Relaxed structures: GaAl2N2P

Biaxial strain was applied to GaAl2N2P in the (100) plane. Positive strain is tensile. Indices refer to the conventional cell of the ordered crystal (Cm). The atoms and the rest of the lattice relaxed, so that the only stress is the imposed one.

GaAl2N2P (Cm), relaxed in MS0 (VASP):
{"group": "Cm", "cell": {"a": 11.12, "b": 3.369, "c": 4.731, "beta": 114.61}, "sites": [["Al", "2a", 0.0001, 0, 0.0718], ["Al", "2a", 0.3112, 0, 0.2782], ["Ga", "2a", 0.188, 0.5, 0.6572], ["N", "2a", 0.1719, 0, 0.4092], ["N", "2a", 0.3301, 0.5, 0.0868], ["P", "2a", 0.4987, 0, 0.7468]]}

GaAl2N2P (Cm), -1.2% biaxial strain in the (100) plane, relaxed in r2SCAN (VASP):
{"group": "Cm", "cell": {"a": 11.158, "b": 3.319, "c": 4.678, "beta": 114.13}, "sites": [["Al", "2a", 0.0005, 0, 0.0746], ["Al", "2a", 0.3111, 0, 0.2778], ["Ga", "2a", 0.1876, 0.5, 0.6598], ["N", "2a", 0.1721, 0, 0.4082], ["N", "2a", 0.3304, 0.5, 0.0862], ["P", "2a", 0.4982, 0, 0.7433]]}

GaAl2N2P (Cm), -1.2% biaxial strain in the (100) plane, relaxed in PBEsol (VASP):
{"group": "Cm", "cell": {"a": 11.181, "b": 3.315, "c": 4.67, "beta": 114.11}, "sites": [["Al", "2a", 0.0005, 0, 0.078], ["Al", "2a", 0.3105, 0, 0.276], ["Ga", "2a", 0.1883, 0.5, 0.6594], ["N", "2a", 0.1726, 0, 0.4105], ["N", "2a", 0.3296, 0.5, 0.0844], ["P", "2a", 0.4986, 0, 0.7418]]}

GaAl2N2P (Cm), -1.2% biaxial strain in the (100) plane, relaxed in MS0 (VASP):
{"group": "Cm", "cell": {"a": 11.159, "b": 3.329, "c": 4.674, "beta": 114.21}, "sites": [["Al", "2a", 0.0001, 0, 0.0743], ["Al", "2a", 0.311, 0, 0.2784], ["Ga", "2a", 0.1883, 0.5, 0.6585], ["N", "2a", 0.172, 0, 0.4085], ["N", "2a", 0.3299, 0.5, 0.0858], ["P", "2a", 0.4987, 0, 0.7445]]}

GaAl2N2P (Cm), +1.2% biaxial strain in the (100) plane, relaxed in r2SCAN (VASP):
{"group": "Cm", "cell": {"a": 11.087, "b": 3.399, "c": 4.792, "beta": 114.94}, "sites": [["Al", "2a", 0.0004, 0, 0.0697], ["Al", "2a", 0.3112, 0, 0.2772], ["Ga", "2a", 0.1874, 0.5, 0.6581], ["N", "2a", 0.172, 0, 0.4097], ["N", "2a", 0.3307, 0.5, 0.0879], ["P", "2a", 0.4982, 0, 0.7474]]}

GaAl2N2P (Cm), +1.2% biaxial strain in the (100) plane, relaxed in PBEsol (VASP):
{"group": "Cm", "cell": {"a": 11.097, "b": 3.396, "c": 4.783, "beta": 114.96}, "sites": [["Al", "2a", 0.0004, 0, 0.0718], ["Al", "2a", 0.3105, 0, 0.2752], ["Ga", "2a", 0.1882, 0.5, 0.6578], ["N", "2a", 0.1724, 0, 0.4122], ["N", "2a", 0.3299, 0.5, 0.0866], ["P", "2a", 0.4986, 0, 0.7464]]}

GaAl2N2P (Cm), +1.2% biaxial strain in the (100) plane, relaxed in MS0 (VASP):
{"group": "Cm", "cell": {"a": 11.089, "b": 3.409, "c": 4.787, "beta": 114.99}, "sites": [["Al", "2a", 0.0002, 0, 0.069], ["Al", "2a", 0.3112, 0, 0.2778], ["Ga", "2a", 0.1877, 0.5, 0.6582], ["N", "2a", 0.1719, 0, 0.4095], ["N", "2a", 0.3305, 0.5, 0.0874], ["P", "2a", 0.4985, 0, 0.7481]]}

GaAl2N2P (Cm), +2.4% biaxial strain in the (100) plane, relaxed in r2SCAN (VASP):
{"group": "Cm", "cell": {"a": 11.061, "b": 3.44, "c": 4.849, "beta": 115.32}, "sites": [["Al", "2a", 0.0004, 0, 0.0677], ["Al", "2a", 0.3113, 0, 0.2773], ["Ga", "2a", 0.1873, 0.5, 0.6577], ["N", "2a", 0.1718, 0, 0.4099], ["N", "2a", 0.3309, 0.5, 0.0883], ["P", "2a", 0.4982, 0, 0.7491]]}

GaAl2N2P (Cm), +2.4% biaxial strain in the (100) plane, relaxed in PBEsol (VASP):
{"group": "Cm", "cell": {"a": 11.067, "b": 3.436, "c": 4.84, "beta": 115.35}, "sites": [["Al", "2a", 0.0004, 0, 0.0696], ["Al", "2a", 0.3106, 0, 0.2751], ["Ga", "2a", 0.1881, 0.5, 0.6572], ["N", "2a", 0.1723, 0, 0.4126], ["N", "2a", 0.3301, 0.5, 0.0872], ["P", "2a", 0.4986, 0, 0.7483]]}

GaAl2N2P (Cm), +2.4% biaxial strain in the (100) plane, relaxed in MS0 (VASP):
{"group": "Cm", "cell": {"a": 11.06, "b": 3.45, "c": 4.844, "beta": 115.33}, "sites": [["Al", "2a", 0.0002, 0, 0.0667], ["Al", "2a", 0.3112, 0, 0.2778], ["Ga", "2a", 0.1878, 0.5, 0.659], ["N", "2a", 0.1716, 0, 0.4092], ["N", "2a", 0.3308, 0.5, 0.0879], ["P", "2a", 0.4983, 0, 0.7494]]}

GaAl2N2P (Cm), +2.4% biaxial strain in the (100) plane, other dimensions held, relaxed in r2SCAN (VASP):
{"group": "Cm", "cell": {"a": 11.166, "b": 3.44, "c": 4.849, "beta": 115.06}, "sites": [["Al", "2a", 0.0004, 0, 0.0683], ["Al", "2a", 0.3114, 0, 0.2782], ["Ga", "2a", 0.1872, 0.5, 0.6585], ["N", "2a", 0.1718, 0, 0.4089], ["N", "2a", 0.331, 0.5, 0.0877], ["P", "2a", 0.4983, 0, 0.7484]]}

GaAl2N2P (Cm), +2.4% biaxial strain in the (100) plane, other dimensions held, relaxed in PBEsol (VASP):
{"group": "Cm", "cell": {"a": 11.181, "b": 3.436, "c": 4.84, "beta": 115.07}, "sites": [["Al", "2a", 0.0004, 0, 0.0704], ["Al", "2a", 0.3107, 0, 0.2761], ["Ga", "2a", 0.1879, 0.5, 0.6581], ["N", "2a", 0.1722, 0, 0.4114], ["N", "2a", 0.3302, 0.5, 0.0865], ["P", "2a", 0.4986, 0, 0.7475]]}

GaAl2N2P (Cm), +2.4% biaxial strain in the (100) plane, other dimensions held, relaxed in MS0 (VASP):
{"group": "Cm", "cell": {"a": 11.167, "b": 3.45, "c": 4.844, "beta": 115.13}, "sites": [["Al", "2a", 0.0002, 0, 0.0676], ["Al", "2a", 0.3115, 0, 0.2789], ["Ga", "2a", 0.1874, 0.5, 0.6585], ["N", "2a", 0.1716, 0, 0.4081], ["N", "2a", 0.3309, 0.5, 0.0876], ["P", "2a", 0.4984, 0, 0.7492]]}
